Relaxed structures: Ca2AgSbS4

The Ca and Sb atoms of Ca2AgSbS4 were arranged in different patterns on the sites that they share. All patterns used one cell of 16 atoms with 6 of these sites, and the atoms and the lattice relaxed.

Ca2AgSbS4 (P2/m), relaxed in r2SCAN (VASP):
{"group": "P2/m", "cell": {"a": 6.832, "b": 4.006, "c": 6.945, "beta": 109.49}, "sites": [["Ag", "1a", 0, 0, 0], ["Ca", "1e", 0.5, 0.5, 0], ["Ca", "1g", 0.5, 0, 0.5], ["S", "2m", 0.2452, 0, 0.7423], ["S", "2n", 0.245, 0.5, 0.2554], ["Sb", "1f", 0, 0.5, 0.5]]}

Ca2AgSbS4 (Cmmm), relaxed in r2SCAN (VASP):
{"group": "Cmmm", "cell": {"a": 7.934, "b": 11.324, "c": 3.979}, "sites": [["Ag", "2a", 0, 0, 0], ["Ca", "4f", 0.25, 0.25, 0.5], ["S", "4h", 0.2469, 0.5, 0.5], ["S", "4i", 0, 0.2557, 0], ["Sb", "2b", 0, 0.5, 0]]}

Ca2AgSbS4 (Cmmm), relaxed in PBEsol (VASP):
{"group": "Cmmm", "cell": {"a": 7.802, "b": 11.202, "c": 3.935}, "sites": [["Ag", "2a", 0, 0, 0], ["Ca", "4f", 0.25, 0.25, 0.5], ["S", "4h", 0.2482, 0, 0.5], ["S", "4i", 0, 0.2545, 0], ["Sb", "2b", 0, 0.5, 0]]}

Ca2AgSbS4 (Imma), Imma order with 62% unlike pairs, unstable to distortion according to a learned potential, relaxed in PBEsol (VASP):
{"group": "Imma", "cell": {"a": 7.935, "b": 11.082, "c": 7.749}, "sites": [["Ag", "4d", 0.25, 0.25, 0.75], ["Ca", "4b", 0, 0, 0.5], ["Ca", "4c", 0.25, 0.25, 0.25], ["S", "4e", 0, 0.25, 0.5008], ["S", "4e", 0, 0.25, 0.9891], ["S", "8g", 0.25, 0.0013, 0.75], ["Sb", "4a", 0, 0, 0]]}

Ca2AgSbS4 (Imma), Imma order with 46% unlike pairs, relaxed in r2SCAN (VASP):
{"group": "Imma", "cell": {"a": 7.896, "b": 8.066, "c": 11.247}, "sites": [["Ag", "4a", 0, 0, 0], ["Ca", "4b", 0, 0, 0.5], ["Ca", "4c", 0.25, 0.25, 0.25], ["S", "8h", 0, 0.0066, 0.7486], ["S", "8i", 0.2499, 0.25, 0.995], ["Sb", "4d", 0.25, 0.25, 0.75]]}

Ca2AgSbS4 (Imma), Imma order with 46% unlike pairs, relaxed in PBEsol (VASP):
{"group": "Imma", "cell": {"a": 7.768, "b": 7.988, "c": 11.134}, "sites": [["Ag", "4a", 0, 0, 0], ["Ca", "4b", 0, 0, 0.5], ["Ca", "4c", 0.25, 0.25, 0.25], ["S", "8h", 0, 0.0058, 0.749], ["S", "8i", 0.2466, 0.25, 0.9954], ["Sb", "4d", 0.25, 0.25, 0.75]]}
